Relaxed structures: TaP

The crystal structure of TaP was changed from WC type to rocksalt or I41md. The composition was held, and the atoms and the lattice relaxed within each structure's symmetry.

TaP (P-6m2), relaxed in WC (ABINIT):
{"group": "P-6m2", "cell": {"a": 3.293, "c": 3.319}, "sites": [["P", "1b", 0, 0, 0.5], ["Ta", "1e", "2/3", "1/3", 0]]}

TaP (Fm-3m), unstable to distortion according to a learned potential, relaxed in WC (ABINIT):
{"group": "Fm-3m", "cell": {"a": 5.025}, "sites": [["P", "4b", 0, 0, 0.5], ["Ta", "4a", 0, 0, 0]]}
